Relaxed structures: Pb2ZrTiO6

In Pb2ZrTiO6, every Pb atom was replaced by Sr, Sn or Ba. Each began in the structure of Pb2ZrTiO6, and the atoms and the lattice relaxed within its symmetry.

Sn2ZrTiO6 (Pmm2), unstable to distortion according to a learned potential, relaxed in PBE:
{"group": "Pmm2", "cell": {"a": 3.955, "b": 7.842, "c": 4.66}, "sites": [["O", "1a", 0, 0, 0.4673], ["O", "1b", 0, 0.5, 0.4708], ["O", "1c", 0.5, 0, 0.0101], ["O", "1d", 0.5, 0.5, 0.959], ["O", "2h", 0.5, 0.2598, 0.4678], ["Sn", "2g", 0, 0.256, 0.1729], ["Ti", "1d", 0.5, 0.5, 0.5905], ["Zr", "1c", 0.5, 0, 0.6012]]}

Ba2ZrTiO6 (Pmm2), held on the lattice of Pb2ZrTiO6, relaxed in PBE (doubtful):
{"group": "Pmm2", "cell": {"a": 4.022, "b": 7.965, "c": 4.501}, "sites": [["Ba", "2g", 0, 0.2587, 0.082], ["O", "1a", 0, 0, 0.4941], ["O", "1b", 0, 0.5, 0.533], ["O", "1c", 0.5, 0, 0.0139], ["O", "1d", 0.5, 0.5, 0.9907], ["O", "2h", 0.5, 0.2612, 0.5116], ["Ti", "1d", 0.5, 0.5, 0.5927], ["Zr", "1c", 0.5, 0, 0.5687]]}
